Relaxed structures: ZrTiC2

Films of ZrTiC2 with (110) faces were cut to different thicknesses. Each has the bulk's composition, and bare surfaces. Indices refer to the conventional cell of the ordered crystal (P4/mmm). On the cubic axes of the simpler crystal in which Ti and Zr aren't told apart, (110) is of the type {100}. The in-plane lattice was held at the bulk's, and all atoms relaxed.

The (110) surface of ZrTiC2 (P4/mmm), 4.5 Å film, relaxed in PBE (GPAW):
8
Lattice="4.5261 0 0 0 4.5462 0 0 0 15.2731" pbc="T T F"
Zr 2.263 0 6.49
C 2.263 2.273 6.522
C 0 0 6.588
Ti 0 2.273 6.664
Ti 0 0 8.609
C 0 2.273 8.685
C 2.263 0 8.751
Zr 2.263 2.273 8.783

The (110) surface of ZrTiC2 (P4/mmm), 6.8 Å film, relaxed in PBE (GPAW):
12
Lattice="4.5261 0 0 0 4.5462 0 0 0 17.5462" pbc="T T F"
Zr 2.263 0 6.527
C 2.263 2.273 6.477
C 0 0 6.577
Ti 0 2.273 6.671
Ti 0 0 8.773
C 2.263 0 8.773
C 0 2.273 8.773
Zr 2.263 2.273 8.773
Ti 0 2.273 10.875
C 0 0 10.969
Zr 2.263 0 11.02
C 2.263 2.273 11.069

The (110) surface of ZrTiC2 (P4/mmm), 9.1 Å film, relaxed in PBE (GPAW):
16
Lattice="4.5261 0 0 0 4.5462 0 0 0 19.8193" pbc="T T F"
Zr 2.263 0 6.499
C 2.263 2.273 6.458
C 0 0 6.598
Ti 0 2.273 6.698
Ti 0 0 8.77
C 2.263 0 8.751
C 0 2.273 8.775
Zr 2.263 2.273 8.797
C 0 0 11.045
Zr 2.263 0 11.023
Ti 0 2.273 11.049
C 2.263 2.273 11.068
Ti 0 0 13.121
C 0 2.273 13.222
Zr 2.263 2.273 13.32
C 2.263 0 13.362
